Relaxed structures: SrCuBi

In SrCuBi, every Cu atom was replaced by Li, Ag or Au. Each began in the structure of SrCuBi, and the atoms and the lattice relaxed within its symmetry.

SrCuBi (I41md), relaxed in PBEsol:
{"group": "I4_1md", "cell": {"a": 4.536, "c": 15.816}, "sites": [["Bi", "4a", 0, 0, 0.4165], ["Cu", "4a", 0, 0, 0.5832], ["Sr", "4a", 0, 0, 0.0001]]}

SrCuBi (I41md), relaxed in r2SCAN+D3(BJ):
{"group": "I4_1md", "cell": {"a": 4.551, "c": 15.861}, "sites": [["Bi", "4a", 0, 0, 0.4165], ["Cu", "4a", 0, 0, 0.5832], ["Sr", "4a", 0, 0, 0.0001]]}

SrCuBi (I41md), relaxed in HSE06:
{"group": "I4_1md", "cell": {"a": 4.615, "c": 16.038}, "sites": [["Bi", "4a", 0, 0, 0.4166], ["Cu", "4a", 0, 0, 0.5834], ["Sr", "4a", 0, 0, 0.9998]]}

SrCuBi (I41md), relaxed in HISS:
{"group": "I4_1md", "cell": {"a": 4.609, "c": 16.007}, "sites": [["Bi", "4a", 0, 0, 0.4166], ["Cu", "4a", 0, 0, 0.5834], ["Sr", "4a", 0, 0, 0.9998]]}

SrLiBi (I41md), relaxed in PBEsol:
{"group": "I4_1md", "cell": {"a": 4.649, "c": 16.408}, "sites": [["Bi", "4a", 0, 0, 0.4168], ["Li", "4a", 0, 0, 0.5831], ["Sr", "4a", 0, 0, 0.9998]]}

SrLiBi (I41md), relaxed in r2SCAN+D3(BJ):
{"group": "I4_1md", "cell": {"a": 4.664, "c": 16.415}, "sites": [["Bi", "4a", 0, 0, 0.4167], ["Li", "4a", 0, 0, 0.5832], ["Sr", "4a", 0, 0, 0.9999]]}

SrLiBi (I41md), relaxed in HSE06:
{"group": "I4_1md", "cell": {"a": 4.699, "c": 16.512}, "sites": [["Bi", "4a", 0, 0, 0.4167], ["Li", "4a", 0, 0, 0.5833], ["Sr", "4a", 0, 0, 0.9999]]}

SrLiBi (I41md), relaxed in HISS:
{"group": "I4_1md", "cell": {"a": 4.697, "c": 16.51}, "sites": [["Bi", "4a", 0, 0, 0.4167], ["Li", "4a", 0, 0, 0.5833], ["Sr", "4a", 0, 0, 0.9998]]}

SrAgBi (I41md), relaxed in r2SCAN:
{"group": "I4_1md", "cell": {"a": 4.72, "c": 16.992}, "sites": [["Ag", "4a", 0, 0, 0.5818], ["Bi", "4a", 0, 0, 0.4177], ["Sr", "4a", 0, 0, 0.0003]]}

SrAgBi (I41md), relaxed in PBEsol:
{"group": "I4_1md", "cell": {"a": 4.656, "c": 16.839}, "sites": [["Ag", "4a", 0, 0, 0.5815], ["Bi", "4a", 0, 0, 0.4176], ["Sr", "4a", 0, 0, 0.0007]]}

SrAgBi (I41md), relaxed in r2SCAN+D3(BJ):
{"group": "I4_1md", "cell": {"a": 4.675, "c": 16.916}, "sites": [["Ag", "4a", 0, 0, 0.5815], ["Bi", "4a", 0, 0, 0.4177], ["Sr", "4a", 0, 0, 0.0005]]}

SrAgBi (I41md), relaxed in HSE06:
{"group": "I4_1md", "cell": {"a": 4.736, "c": 17.03}, "sites": [["Ag", "4a", 0, 0, 0.5821], ["Bi", "4a", 0, 0, 0.4179], ["Sr", "4a", 0, 0, 0.9998]]}

SrAgBi (I41md), relaxed in HISS:
{"group": "I4_1md", "cell": {"a": 4.735, "c": 17.002}, "sites": [["Ag", "4a", 0, 0, 0.5822], ["Bi", "4a", 0, 0, 0.4179], ["Sr", "4a", 0, 0, 0.9997]]}

SrAuBi (I41md), relaxed in r2SCAN+D3(BJ):
{"group": "I4_1md", "cell": {"a": 4.64, "c": 16.899}, "sites": [["Au", "4a", 0, 0, 0.5804], ["Bi", "4a", 0, 0, 0.4171], ["Sr", "4a", 0, 0, 0.0023]]}

SrAuBi (I41md), relaxed in HSE06:
{"group": "I4_1md", "cell": {"a": 4.703, "c": 16.886}, "sites": [["Au", "4a", 0, 0, 0.5813], ["Bi", "4a", 0, 0, 0.4169], ["Sr", "4a", 0, 0, 0.0015]]}

SrAuBi (I41md), relaxed in HISS:
{"group": "I4_1md", "cell": {"a": 4.701, "c": 16.808}, "sites": [["Au", "4a", 0, 0, 0.5816], ["Bi", "4a", 0, 0, 0.4168], ["Sr", "4a", 0, 0, 0.0013]]}
